Relaxed structures: Mn2Sb2O7

One point defect at a time was put into Mn2Sb2O7: O vacancy (4-fold site); Mn vacancy; Sb-on-Mn antisite. The perfect cell has 44 atoms. Its lattice was held, and the atoms relaxed.

Mn2Sb2O7 (Fd-3m), spin-polarized, not the ground state, relaxed in PBEsol:
{"group": "Fd-3m", "origin": 2, "cell": {"a": 10.156}, "sites": [["Mn", "16d", 0, 0, 0.5], ["O", "8b", 0.125, 0.125, 0.625], ["O", "48f", 0.0799, 0.375, 0.375], ["Sb", "16c", 0, 0, 0]]}

A neutral O vacancy (4-fold site) in Mn2Sb2O7 (Fd-3m), 44-atom cell, spin-polarized, not the ground state, relaxed in PBEsol:
{"group": "P-4m2", "cell": {"a": 7.181, "c": 10.156}, "sites": [["Mn", "4j", 0, 0.2779, 0.8497], ["Mn", "4k", 0.2528, 0.5, 0.6129], ["O", "1c", 0.5, 0.5, 0.5], ["O", "2e", 0, 0, 0.2778], ["O", "2f", 0.5, 0.5, 0.1948], ["O", "2g", 0, 0.5, 0.0316], ["O", "2g", 0, 0.5, 0.45], ["O", "2g", 0, 0.5, 0.7295], ["O", "4h", 0.2819, 0.2819, 0], ["O", "4i", 0.2038, 0.2038, 0.5], ["O", "8l", 0.2091, 0.2937, 0.2487], ["Sb", "4j", 0, 0.2486, 0.3714], ["Sb", "4k", 0.2479, 0.5, 0.12]]}

A neutral Mn vacancy in Mn2Sb2O7 (Fd-3m), 44-atom cell, spin-polarized, not the ground state, relaxed in PBEsol:
{"group": "P2/m", "cell": {"a": 7.181, "b": 7.181, "c": 10.156, "beta": 90.0}, "sites": [["Mn", "1a", 0, 0, 0], ["Mn", "1f", 0, 0.5, 0.5], ["Mn", "1h", 0.5, 0.5, 0.5], ["Mn", "4o", 0.2265, 0.2468, 0.7531], ["O", "2m", 0.1784, 0, 0.8539], ["O", "2m", 0.2365, 0, 0.1712], ["O", "2m", 0.2495, 0, 0.5814], ["O", "2n", 0.2297, 0.5, 0.6298], ["O", "2n", 0.247, 0.5, 0.9205], ["O", "2n", 0.2472, 0.5, 0.3328], ["O", "4o", 0.0482, 0.2069, 0.3758], ["O", "4o", 0.0486, 0.2971, 0.1247], ["O", "4o", 0.4557, 0.2067, 0.3777], ["O", "4o", 0.4656, 0.3037, 0.1327], ["Sb", "1b", 0, 0.5, 0], ["Sb", "1c", 0, 0, 0.5], ["Sb", "1e", 0.5, 0.5, 0], ["Sb", "1g", 0.5, 0, 0.5], ["Sb", "4o", 0.2568, 0.2492, 0.248]]}

A neutral Sb-on-Mn antisite in Mn2Sb2O7 (Fd-3m), 44-atom cell, spin-polarized, not the ground state, relaxed in PBEsol:
{"group": "P2/m", "cell": {"a": 7.181, "b": 7.181, "c": 10.156, "beta": 90.0}, "sites": [["Mn", "1a", 0, 0, 0], ["Mn", "1f", 0, 0.5, 0.5], ["Mn", "1h", 0.5, 0.5, 0.5], ["Mn", "4o", 0.2382, 0.2539, 0.7427], ["O", "2m", 0.2373, 0, 0.8697], ["O", "2m", 0.2498, 0, 0.5795], ["O", "2m", 0.2501, 0, 0.1714], ["O", "2n", 0.2463, 0.5, 0.6237], ["O", "2n", 0.2506, 0.5, 0.9192], ["O", "2n", 0.2517, 0.5, 0.3329], ["O", "4o", 0.0412, 0.2055, 0.3743], ["O", "4o", 0.0456, 0.2953, 0.1255], ["O", "4o", 0.4524, 0.2948, 0.1245], ["O", "4o", 0.4558, 0.2056, 0.3749], ["Sb", "1b", 0, 0.5, 0], ["Sb", "1c", 0, 0, 0.5], ["Sb", "1d", 0.5, 0, 0], ["Sb", "1e", 0.5, 0.5, 0], ["Sb", "1g", 0.5, 0, 0.5], ["Sb", "4o", 0.2489, 0.2516, 0.2523]]}
